Relaxed structures: SrCu2SiTe4

In SrCu2SiTe4, every Te atom was replaced by S or Se. Each began in the structure of SrCu2SiTe4, and the atoms and the lattice relaxed within its symmetry.

SrCu2SiTe4 (I222), unstable to distortion according to a learned potential, relaxed in LDA (GPAW):
{"group": "I222", "cell": {"a": 6.917, "b": 7.424, "c": 8.23}, "sites": [["Cu", "4j", 0, 0.5, 0.1534], ["Si", "2c", 0, 0, 0.5], ["Sr", "2a", 0, 0, 0], ["Te", "8k", 0.2117, 0.1961, 0.6743]]}

SrCu2SiS4 (I-42m), relaxed in LDA (GPAW):
{"group": "I-42m", "cell": {"a": 6.097, "c": 8.011}, "sites": [["Cu", "4d", 0, 0.5, 0.25], ["S", "8i", 0.1978, 0.1978, 0.6568], ["Si", "2b", 0, 0, 0.5], ["Sr", "2a", 0, 0, 0]]}

SrCu2SiSe4 (I222), unstable to distortion according to a learned potential, relaxed in PBEsol (VASP):
{"group": "I222", "cell": {"a": 6.473, "b": 7.017, "c": 7.915}, "sites": [["Cu", "4j", 0, 0.5, 0.1669], ["Se", "8k", 0.2039, 0.1892, 0.6675], ["Si", "2c", 0, 0, 0.5], ["Sr", "2a", 0, 0, 0]]}

SrCu2SiSe4 (I222), unstable to distortion according to a learned potential, relaxed in LDA (GPAW):
{"group": "I222", "cell": {"a": 6.436, "b": 6.859, "c": 7.795}, "sites": [["Cu", "4j", 0, 0.5, 0.1681], ["Se", "8k", 0.2038, 0.1927, 0.6684], ["Si", "2c", 0, 0, 0.5], ["Sr", "2a", 0, 0, 0]]}
